Relaxed structures: BaRh2AsP

In BaRh2AsP, every Rh atom was replaced by Cu or Ru. Each began in the structure of BaRh2AsP, and the atoms and the lattice relaxed within its symmetry.

BaRh2AsP (I4mm), relaxed in r2SCAN (our DFT code):
{"group": "I4mm", "cell": {"a": 3.987, "c": 12.957}, "sites": [["As", "2a", 0, 0, 0.648], ["Ba", "2a", 0, 0, 0.9987], ["P", "2a", 0, 0, 0.3526], ["Rh", "4b", 0, 0.5, 0.26]]}

BaRh2AsP (I4mm), relaxed in SOGGA (VASP):
{"group": "I4mm", "cell": {"a": 3.938, "c": 12.648}, "sites": [["As", "2a", 0, 0, 0.6448], ["Ba", "2a", 0, 0, 0.9985], ["P", "2a", 0, 0, 0.3558], ["Rh", "4b", 0, 0.5, 0.26]]}

BaRh2AsP (I4mm), relaxed in LDA (GPAW):
{"group": "I4mm", "cell": {"a": 3.937, "c": 12.671}, "sites": [["As", "2a", 0, 0, 0.6452], ["Ba", "2a", 0, 0, 0.9988], ["P", "2a", 0, 0, 0.3552], ["Rh", "4b", 0, 0.5, 0.26]]}

BaRh2AsP (I4mm), relaxed in rSCAN (GPAW):
{"group": "I4mm", "cell": {"a": 4.013, "c": 12.942}, "sites": [["As", "2a", 0, 0, 0.648], ["Ba", "2a", 0, 0, 0.999], ["P", "2a", 0, 0, 0.3523], ["Rh", "4b", 0, 0.5, 0.26]]}

BaRh2AsP (I4mm), relaxed in HISS (our DFT code):
{"group": "I4mm", "cell": {"a": 3.943, "c": 12.915}, "sites": [["As", "2a", 0, 0, 0.6488], ["Ba", "2a", 0, 0, 0.9987], ["P", "2a", 0, 0, 0.3518], ["Rh", "4b", 0, 0.5, 0.26]]}

BaRh2AsP (I4mm), relaxed in HSE06 (our DFT code):
{"group": "I4mm", "cell": {"a": 3.957, "c": 12.916}, "sites": [["As", "2a", 0, 0, 0.6478], ["Ba", "2a", 0, 0, 0.9988], ["P", "2a", 0, 0, 0.3527], ["Rh", "4b", 0, 0.5, 0.26]]}

BaCu2AsP (I4mm), relaxed in r2SCAN (our DFT code):
{"group": "I4mm", "cell": {"a": 4.065, "c": 12.145}, "sites": [["As", "2a", 0, 0, 0.6469], ["Ba", "2a", 0, 0, 0.9999], ["Cu", "4b", 0, 0.5, 0.259], ["P", "2a", 0, 0, 0.3543]]}

BaCu2AsP (I4mm), relaxed in PBEsol (our DFT code):
{"group": "I4mm", "cell": {"a": 4.074, "c": 11.495}, "sites": [["As", "2a", 0, 0, 0.6419], ["Ba", "2a", 0, 0, 0.0011], ["Cu", "4b", 0, 0.5, 0.2591], ["P", "2a", 0, 0, 0.358]]}

BaCu2AsP (I4mm), relaxed in SOGGA (VASP):
{"group": "I4mm", "cell": {"a": 4.072, "c": 11.309}, "sites": [["As", "2a", 0, 0, 0.6402], ["Ba", "2a", 0, 0, 0.0013], ["Cu", "4b", 0, 0.5, 0.2592], ["P", "2a", 0, 0, 0.3594]]}

BaCu2AsP (I4mm), relaxed in LDA (GPAW):
{"group": "I4mm", "cell": {"a": 4.05, "c": 11.367}, "sites": [["As", "2a", 0, 0, 0.642], ["Ba", "2a", 0, 0, 0.0013], ["Cu", "4b", 0, 0.5, 0.259], ["P", "2a", 0, 0, 0.3579]]}

BaCu2AsP (I4mm), relaxed in rSCAN (GPAW):
{"group": "I4mm", "cell": {"a": 4.092, "c": 12.048}, "sites": [["As", "2a", 0, 0, 0.6465], ["Ba", "2a", 0, 0, 0.0002], ["Cu", "4b", 0, 0.5, 0.259], ["P", "2a", 0, 0, 0.3545]]}

BaRu2AsP (I4mm), relaxed in SOGGA (VASP):
{"group": "I4mm", "cell": {"a": 4.059, "c": 11.938}, "sites": [["As", "2a", 0, 0, 0.6501], ["Ba", "2a", 0, 0, 0.0019], ["P", "2a", 0, 0, 0.3488], ["Ru", "4b", 0, 0.5, 0.2592]]}

BaRu2AsP (I4mm), relaxed in LDA (GPAW):
{"group": "I4mm", "cell": {"a": 4.045, "c": 11.992}, "sites": [["As", "2a", 0, 0, 0.6509], ["Ba", "2a", 0, 0, 0.0019], ["P", "2a", 0, 0, 0.3481], ["Ru", "4b", 0, 0.5, 0.2591]]}

BaRu2AsP (I4mm), relaxed in rSCAN (GPAW):
{"group": "I4mm", "cell": {"a": 4.092, "c": 12.409}, "sites": [["As", "2a", 0, 0, 0.654], ["Ba", "2a", 0, 0, 0.0016], ["P", "2a", 0, 0, 0.3455], ["Ru", "4b", 0, 0.5, 0.259]]}

BaRu2AsP (I4mm), relaxed in HISS (our DFT code):
{"group": "I4mm", "cell": {"a": 4.083, "c": 12.127}, "sites": [["As", "2a", 0, 0, 0.6564], ["Ba", "2a", 0, 0, 0.0027], ["P", "2a", 0, 0, 0.342], ["Ru", "4b", 0, 0.5, 0.259]]}

BaCu2AsP (I4mm), held on the lattice of BaRh2AsP, relaxed in r2SCAN (our DFT code):
{"group": "I4mm", "cell": {"a": 3.987, "c": 12.957}, "sites": [["As", "2a", 0, 0, 0.6498], ["Ba", "2a", 0, 0, 0.9966], ["Cu", "4b", 0, 0.5, 0.2596], ["P", "2a", 0, 0, 0.3536]]}

BaCu2AsP (I4mm), held on the lattice of BaRh2AsP, relaxed in PBEsol (our DFT code):
{"group": "I4mm", "cell": {"a": 3.954, "c": 12.723}, "sites": [["As", "2a", 0, 0, 0.6477], ["Ba", "2a", 0, 0, 0.9962], ["Cu", "4b", 0, 0.5, 0.2599], ["P", "2a", 0, 0, 0.3556]]}

BaCu2AsP (I4mm), held on the lattice of BaRh2AsP, relaxed in SOGGA (VASP):
{"group": "I4mm", "cell": {"a": 3.938, "c": 12.647}, "sites": [["As", "2a", 0, 0, 0.6468], ["Ba", "2a", 0, 0, 0.9961], ["Cu", "4b", 0, 0.5, 0.2599], ["P", "2a", 0, 0, 0.3565]]}

BaCu2AsP (I4mm), held on the lattice of BaRh2AsP, relaxed in LDA (GPAW):
{"group": "I4mm", "cell": {"a": 3.937, "c": 12.671}, "sites": [["As", "2a", 0, 0, 0.6483], ["Ba", "2a", 0, 0, 0.9964], ["Cu", "4b", 0, 0.5, 0.2598], ["P", "2a", 0, 0, 0.3549]]}

BaCu2AsP (I4mm), held on the lattice of BaRh2AsP, relaxed in rSCAN (GPAW):
{"group": "I4mm", "cell": {"a": 4.013, "c": 12.944}, "sites": [["As", "2a", 0, 0, 0.6499], ["Ba", "2a", 0, 0, 0.9966], ["Cu", "4b", 0, 0.5, 0.2596], ["P", "2a", 0, 0, 0.3534]]}

BaCu2AsP (I4mm), held on the lattice of BaRh2AsP, relaxed in HISS (our DFT code):
{"group": "I4mm", "cell": {"a": 3.944, "c": 12.913}, "sites": [["As", "2a", 0, 0, 0.6482], ["Ba", "2a", 0, 0, 0.9951], ["Cu", "4b", 0, 0.5, 0.2599], ["P", "2a", 0, 0, 0.3561]]}

BaCu2AsP (I4mm), held on the lattice of BaRh2AsP, relaxed in HSE06 (our DFT code):
{"group": "I4mm", "cell": {"a": 3.956, "c": 12.917}, "sites": [["As", "2a", 0, 0, 0.6475], ["Ba", "2a", 0, 0, 0.9954], ["Cu", "4b", 0, 0.5, 0.2598], ["P", "2a", 0, 0, 0.3567]]}
